Relaxed structures: TiNbZn2

A uniaxial stress strained TiNbZn2 along [100]. Positive strain is tensile. The atoms and the rest of the lattice relaxed, so that the only stress is the imposed one.

TiNbZn2 (P4/mmm), relaxed in OFR2 (VASP):
{"group": "P4/mmm", "cell": {"a": 3.958, "c": 3.883}, "sites": [["Nb", "1c", 0.5, 0.5, 0], ["Ti", "1a", 0, 0, 0], ["Zn", "2e", 0, 0.5, 0.5]]}

TiNbZn2 (P4/mmm), relaxed in HSE12 (our DFT code):
{"group": "P4/mmm", "cell": {"a": 3.978, "c": 3.941}, "sites": [["Nb", "1c", 0.5, 0.5, 0], ["Ti", "1a", 0, 0, 0], ["Zn", "2e", 0, 0.5, 0.5]]}

TiNbZn2 (P4/mmm), relaxed in HSE06 (our DFT code):
{"group": "P4/mmm", "cell": {"a": 3.981, "c": 3.943}, "sites": [["Nb", "1c", 0.5, 0.5, 0], ["Ti", "1a", 0, 0, 0], ["Zn", "2e", 0, 0.5, 0.5]]}

TiNbZn2 (P4/mmm), relaxed in rev-vdW-DF2 (CP2K):
{"group": "P4/mmm", "cell": {"a": 3.986, "c": 3.933}, "sites": [["Nb", "1c", 0.5, 0.5, 0], ["Ti", "1a", 0, 0, 0], ["Zn", "2e", 0, 0.5, 0.5]]}

TiNbZn2 (P4/mmm), -2% uniaxial strain along [100], relaxed in r2SCAN (our DFT code):
{"group": "Pmmm", "cell": {"a": 3.901, "b": 3.937, "c": 4.005}, "sites": [["Nb", "1d", 0.5, 0, 0.5], ["Ti", "1a", 0, 0, 0], ["Zn", "1f", 0.5, 0.5, 0], ["Zn", "1g", 0, 0.5, 0.5]]}

TiNbZn2 (P4/mmm), -2% uniaxial strain along [100], relaxed in PBEsol (our DFT code):
{"group": "Pmmm", "cell": {"a": 3.868, "b": 3.914, "c": 3.971}, "sites": [["Nb", "1d", 0.5, 0, 0.5], ["Ti", "1a", 0, 0, 0], ["Zn", "1f", 0.5, 0.5, 0], ["Zn", "1g", 0, 0.5, 0.5]]}

TiNbZn2 (P4/mmm), -2% uniaxial strain along [100], relaxed in OFR2 (VASP):
{"group": "Pmmm", "cell": {"a": 3.879, "b": 3.913, "c": 3.983}, "sites": [["Nb", "1d", 0.5, 0, 0.5], ["Ti", "1a", 0, 0, 0], ["Zn", "1f", 0.5, 0.5, 0], ["Zn", "1g", 0, 0.5, 0.5]]}

TiNbZn2 (P4/mmm), -2% uniaxial strain along [100], relaxed in HSE12 (our DFT code):
{"group": "Pmmm", "cell": {"a": 3.898, "b": 3.975, "c": 4.001}, "sites": [["Nb", "1d", 0.5, 0, 0.5], ["Ti", "1a", 0, 0, 0], ["Zn", "1f", 0.5, 0.5, 0], ["Zn", "1g", 0, 0.5, 0.5]]}

TiNbZn2 (P4/mmm), -2% uniaxial strain along [100], relaxed in HSE06 (our DFT code):
{"group": "Pmmm", "cell": {"a": 3.902, "b": 3.975, "c": 4.005}, "sites": [["Nb", "1d", 0.5, 0, 0.5], ["Ti", "1a", 0, 0, 0], ["Zn", "1f", 0.5, 0.5, 0], ["Zn", "1g", 0, 0.5, 0.5]]}

TiNbZn2 (P4/mmm), -1% uniaxial strain along [100], relaxed in r2SCAN (our DFT code):
{"group": "Pmmm", "cell": {"a": 3.92, "b": 3.941, "c": 3.993}, "sites": [["Nb", "1g", 0, 0.5, 0.5], ["Ti", "1a", 0, 0, 0], ["Zn", "1d", 0.5, 0, 0.5], ["Zn", "1f", 0.5, 0.5, 0]]}

TiNbZn2 (P4/mmm), -1% uniaxial strain along [100], relaxed in PBEsol (our DFT code):
{"group": "Pmmm", "cell": {"a": 3.896, "b": 3.907, "c": 3.959}, "sites": [["Nb", "1g", 0, 0.5, 0.5], ["Ti", "1a", 0, 0, 0], ["Zn", "1d", 0.5, 0, 0.5], ["Zn", "1f", 0.5, 0.5, 0]]}

TiNbZn2 (P4/mmm), -1% uniaxial strain along [100], relaxed in OFR2 (VASP):
{"group": "Pmmm", "cell": {"a": 3.897, "b": 3.918, "c": 3.971}, "sites": [["Nb", "1g", 0, 0.5, 0.5], ["Ti", "1a", 0, 0, 0], ["Zn", "1d", 0.5, 0, 0.5], ["Zn", "1f", 0.5, 0.5, 0]]}

TiNbZn2 (P4/mmm), -1% uniaxial strain along [100], relaxed in HSE12 (our DFT code):
{"group": "Pmmm", "cell": {"a": 3.938, "b": 3.957, "c": 3.989}, "sites": [["Nb", "1d", 0.5, 0, 0.5], ["Ti", "1a", 0, 0, 0], ["Zn", "1f", 0.5, 0.5, 0], ["Zn", "1g", 0, 0.5, 0.5]]}

TiNbZn2 (P4/mmm), -1% uniaxial strain along [100], relaxed in HSE06 (our DFT code):
{"group": "Pmmm", "cell": {"a": 3.941, "b": 3.959, "c": 3.993}, "sites": [["Nb", "1d", 0.5, 0, 0.5], ["Ti", "1a", 0, 0, 0], ["Zn", "1f", 0.5, 0.5, 0], ["Zn", "1g", 0, 0.5, 0.5]]}

TiNbZn2 (P4/mmm), +1% uniaxial strain along [100], relaxed in r2SCAN (our DFT code):
{"group": "Pmmm", "cell": {"a": 3.891, "b": 3.968, "c": 4.02}, "sites": [["Nb", "1g", 0, 0.5, 0.5], ["Ti", "1a", 0, 0, 0], ["Zn", "1d", 0.5, 0, 0.5], ["Zn", "1f", 0.5, 0.5, 0]]}

TiNbZn2 (P4/mmm), +1% uniaxial strain along [100], relaxed in PBEsol (our DFT code):
{"group": "Pmmm", "cell": {"a": 3.865, "b": 3.935, "c": 3.986}, "sites": [["Nb", "1g", 0, 0.5, 0.5], ["Ti", "1a", 0, 0, 0], ["Zn", "1d", 0.5, 0, 0.5], ["Zn", "1f", 0.5, 0.5, 0]]}

TiNbZn2 (P4/mmm), +1% uniaxial strain along [100], relaxed in OFR2 (VASP):
{"group": "Pmmm", "cell": {"a": 3.868, "b": 3.942, "c": 3.997}, "sites": [["Nb", "1g", 0, 0.5, 0.5], ["Ti", "1a", 0, 0, 0], ["Zn", "1d", 0.5, 0, 0.5], ["Zn", "1f", 0.5, 0.5, 0]]}

TiNbZn2 (P4/mmm), +1% uniaxial strain along [100], relaxed in HSE12 (our DFT code):
{"group": "Pmmm", "cell": {"a": 3.928, "b": 3.966, "c": 4.018}, "sites": [["Nb", "1g", 0, 0.5, 0.5], ["Ti", "1a", 0, 0, 0], ["Zn", "1d", 0.5, 0, 0.5], ["Zn", "1f", 0.5, 0.5, 0]]}

TiNbZn2 (P4/mmm), +1% uniaxial strain along [100], relaxed in HSE06 (our DFT code):
{"group": "Pmmm", "cell": {"a": 3.929, "b": 3.969, "c": 4.021}, "sites": [["Nb", "1g", 0, 0.5, 0.5], ["Ti", "1a", 0, 0, 0], ["Zn", "1d", 0.5, 0, 0.5], ["Zn", "1f", 0.5, 0.5, 0]]}

TiNbZn2 (P4/mmm), +2% uniaxial strain along [100], relaxed in r2SCAN (our DFT code):
{"group": "Pmmm", "cell": {"a": 3.878, "b": 3.957, "c": 4.06}, "sites": [["Nb", "1g", 0, 0.5, 0.5], ["Ti", "1a", 0, 0, 0], ["Zn", "1d", 0.5, 0, 0.5], ["Zn", "1f", 0.5, 0.5, 0]]}

TiNbZn2 (P4/mmm), +2% uniaxial strain along [100], relaxed in PBEsol (our DFT code):
{"group": "Pmmm", "cell": {"a": 3.852, "b": 3.923, "c": 4.026}, "sites": [["Nb", "1g", 0, 0.5, 0.5], ["Ti", "1a", 0, 0, 0], ["Zn", "1d", 0.5, 0, 0.5], ["Zn", "1f", 0.5, 0.5, 0]]}

TiNbZn2 (P4/mmm), +2% uniaxial strain along [100], relaxed in OFR2 (VASP):
{"group": "Pmmm", "cell": {"a": 3.854, "b": 3.929, "c": 4.037}, "sites": [["Nb", "1g", 0, 0.5, 0.5], ["Ti", "1a", 0, 0, 0], ["Zn", "1d", 0.5, 0, 0.5], ["Zn", "1f", 0.5, 0.5, 0]]}

TiNbZn2 (P4/mmm), +2% uniaxial strain along [100], relaxed in HSE12 (our DFT code):
{"group": "Pmmm", "cell": {"a": 3.917, "b": 3.953, "c": 4.057}, "sites": [["Nb", "1g", 0, 0.5, 0.5], ["Ti", "1a", 0, 0, 0], ["Zn", "1d", 0.5, 0, 0.5], ["Zn", "1f", 0.5, 0.5, 0]]}

TiNbZn2 (P4/mmm), +2% uniaxial strain along [100], relaxed in HSE06 (our DFT code):
{"group": "Pmmm", "cell": {"a": 3.918, "b": 3.957, "c": 4.061}, "sites": [["Nb", "1g", 0, 0.5, 0.5], ["Ti", "1a", 0, 0, 0], ["Zn", "1d", 0.5, 0, 0.5], ["Zn", "1f", 0.5, 0.5, 0]]}

TiNbZn2 (P4/mmm), +2% uniaxial strain along [100], relaxed in rev-vdW-DF2 (CP2K):
{"group": "Pmmm", "cell": {"a": 3.904, "b": 3.962, "c": 4.065}, "sites": [["Nb", "1g", 0, 0.5, 0.5], ["Ti", "1a", 0, 0, 0], ["Zn", "1d", 0.5, 0, 0.5], ["Zn", "1f", 0.5, 0.5, 0]]}

TiNbZn2 (P4/mmm), +2% uniaxial strain along [100], other dimensions held, relaxed in r2SCAN (our DFT code):
{"group": "Pmmm", "cell": {"a": 3.905, "b": 3.98, "c": 4.06}, "sites": [["Nb", "1g", 0, 0.5, 0.5], ["Ti", "1a", 0, 0, 0], ["Zn", "1d", 0.5, 0, 0.5], ["Zn", "1f", 0.5, 0.5, 0]]}

TiNbZn2 (P4/mmm), +2% uniaxial strain along [100], other dimensions held, relaxed in PBEsol (our DFT code):
{"group": "Pmmm", "cell": {"a": 3.88, "b": 3.947, "c": 4.026}, "sites": [["Nb", "1g", 0, 0.5, 0.5], ["Ti", "1a", 0, 0, 0], ["Zn", "1d", 0.5, 0, 0.5], ["Zn", "1f", 0.5, 0.5, 0]]}

TiNbZn2 (P4/mmm), +2% uniaxial strain along [100], other dimensions held, relaxed in OFR2 (VASP):
{"group": "Pmmm", "cell": {"a": 3.883, "b": 3.958, "c": 4.037}, "sites": [["Nb", "1g", 0, 0.5, 0.5], ["Ti", "1a", 0, 0, 0], ["Zn", "1d", 0.5, 0, 0.5], ["Zn", "1f", 0.5, 0.5, 0]]}

TiNbZn2 (P4/mmm), +2% uniaxial strain along [100], other dimensions held, relaxed in HSE12 (our DFT code):
{"group": "Pmmm", "cell": {"a": 3.941, "b": 3.978, "c": 4.057}, "sites": [["Nb", "1g", 0, 0.5, 0.5], ["Ti", "1a", 0, 0, 0], ["Zn", "1d", 0.5, 0, 0.5], ["Zn", "1f", 0.5, 0.5, 0]]}

TiNbZn2 (P4/mmm), +2% uniaxial strain along [100], other dimensions held, relaxed in HSE06 (our DFT code):
{"group": "Pmmm", "cell": {"a": 3.943, "b": 3.981, "c": 4.061}, "sites": [["Nb", "1g", 0, 0.5, 0.5], ["Ti", "1a", 0, 0, 0], ["Zn", "1d", 0.5, 0, 0.5], ["Zn", "1f", 0.5, 0.5, 0]]}
